Crystal record: Ca4Ga2Mn2O11 (P4/mmm)

This crystal was built from Ca4Al2Mn2O11 (P4/mmm) by replacing Al by Ga.

The DFT code relaxed the cell in PBE, with the DFT code's soft PAW datasets, plane waves to 420 eV, Gaussian smearing of 0.1 eV. That geometry also served for r2SCAN. A copy was also relaxed with the machine-learned potential PET-OMat-S.

Computing times, on virtual CPUs of a shared Intel Xeon (Granite Rapids) server
Method | k-points | One run
PBE | 6×6×4 | 2.1 min on 2 CPUs
r2SCAN | 6×6×4 | 3.2 min on 2 CPUs
HSEsol | 3×3×2 | 2.8 min on 4 CPUs
PET-OMat-S | n/a | under 1 s on 1 CPU
One run is the wall time to compute the 19-atom cell from scratch, at fixed geometry with those k-points, plus any analysis of its bands, orbitals and charges, which differs between methods.

A machine-learned potential finds that this structure, once disturbed, distorts and gains at least 62 meV per atom. The density of states is a broadened average over interpolated bands, and can be 20% or more from the value at the Fermi level itself. The formation energy's elemental references include antiferromagnetic fcc Mn. Bulk Ca4Ga2Mn2O11 was computed with parallel spins. At its relaxed geometry under PBE, one antiparallel start ends about 50 meV per magnetic atom lower, so the moment, gap and stability given are not the ground state's.

Property | Method and value
Band gap (eV) | PBE gives 0.00, r2SCAN gives 0.14
Formation energy (eV/atom) | PBE gives −2.186
Spin moment per atom (μB) | PBE gives 0.32, r2SCAN gives 0.32
Volume per atom (Å³) | PBE gives 11.55, PET-OMat-S gives 11.73
Bulk modulus (GPa) | PET-OMat-S gives 136
Density of states within 0.4 eV of E_F (states/eV per atom) | PBE gives 0.07

It has no band gap in PBE.

At 0 K, PET-OMat-S finds it unstable, with imaginary vibration at the zone centre (down to 214i cm⁻¹).

Tetragonal, P4/mmm (No. 123), with a = 5.375 Å, c = 7.594 Å
O 1a (0, 0, 0), 1d (1/2, 1/2, 1/2), 1c (1/2, 1/2, 0), 8r (0.250, 0.250, 0.274)
Ga 2g (0, 0, 0.239)
Ca 2e (0, 1/2, 1/2), 2f (0, 1/2, 0)
Mn 2h (1/2, 1/2, 0.262)